Cubic CrRh from first principles

This crystal was derived from CrRh (Pmma) by relaxing it anew from the CsCl type structure.

Structure relaxed by r2SCAN in the program VASP. Also run on that structure: WC (ABINIT). Relaxed separately: PBEsol (GPAW) and the machine-learned potential MACE-MPA-0.

Computing times, on virtual CPUs of a shared Intel Xeon server
Method | k-points | One run
r2SCAN (VASP) | 13×13×13 | not given
r2SCAN (GPAW) | 13×13×13 | 2.6 min on 2 CPUs
PBEsol (GPAW) | 13×13×13 | 53 s on 2 CPUs
WC (ABINIT) | 13×13×13 | not given
r2SCAN+SOC (VASP) | 13×13×13 | not given
SCAN (GPAW) | 13×13×13 | 2.6 min on 2 CPUs
RPA@PBEsol (VASP) | n/a | not given
MACE-MPA-0 | n/a | under 1 s on 1 CPU
PBEsol+DMFT (w2dynamics) | 16×16×16 | not given
One run is the wall time to compute the 2-atom cell from scratch, at fixed geometry with those k-points, plus any analysis of its bands, orbitals and charges, which differs between methods. The RPA's time for a cell covers about twenty starts of its program, on the primitive cell and several k-meshes, which count as one run. DMFT's k-points and times are for primitive cells, which can have fewer atoms, and one run covers its bands and all the iterations of its loop.

A machine-learned potential finds that this structure, once disturbed, distorts and gains at least 142 meV per atom. r2SCAN tends to overstate a metal's moments. The Fermi velocity is from interpolated bands, which at times puts it 10 to 20% too low. The density of states is a broadened average over interpolated bands, and can be 20% or more from the value at the Fermi level itself. Bulk CrRh (CsCl type) was computed with parallel spins. At its relaxed geometry under PBEsol, one antiparallel start ends about 85 meV per magnetic atom higher, and no other order was tried. That test may not hold for r2SCAN, which finds much larger moments.

Property | r2SCAN | PBEsol | MACE-MPA-0 | WC
Formation energy (eV/atom) | −0.036 | 0.141 | 0.086 | n/a
Spin moment per atom (μB) | 1.60 | 1.50 | n/a | 1.53
Volume per atom (Å³) | 13.81 | 13.36 | 14.08 | n/a
Bulk modulus (GPa) | 195 | 217 | n/a | n/a
Density of states at E_F (states/eV per atom) | 1.02 | 1.21 | n/a | 1.25
Shear modulus (GPa) | 53 | 57 | n/a | n/a
Mean Fermi velocity (10⁵ m/s) | 3.8 | 2.9 | n/a | 2.8

It has no band gap in r2SCAN, and the states at the Fermi level are mainly Cr d and Rh d. Dynamical mean-field theory (PBEsol+DMFT in w2dynamics; U = 4.5 eV and J = 0.7 eV on Cr d; U = 4.5 eV and J = 0.67 eV on Rh d) describes the paramagnet at 600 K. Such results depend on U and J. The paramagnet is a bad metal, in which d electrons of Cr scatter too strongly to form quasiparticles, so it has no mass enhancement. It has unscreened d moments of up to 3.3 μB.

At 0 K, MACE-MPA-0 finds it unstable against strain. The RPA's numerical error is about 5 meV per atom in a crystal with a clear gap and 15 in one without (40 in a magnetic metal), or at times three times that, so it doesn't resolve smaller differences. Its formation energies count from magnetic elements whose own energies can be 0.1 to 0.2 eV per atom off. In RPA@PBEsol (VASP), at the r2SCAN geometry and so with some strain energy, this crystal's formation energy from the elements is 0.003 eV/atom, and another structure, of space group Pmma, lies 140 meV/atom lower.

The crystal is cubic, Pm-3m (No. 221), with a = 3.023 Å. Its sites are Cr 1a (0, 0, 0); Rh 1b (1/2, 1/2, 1/2).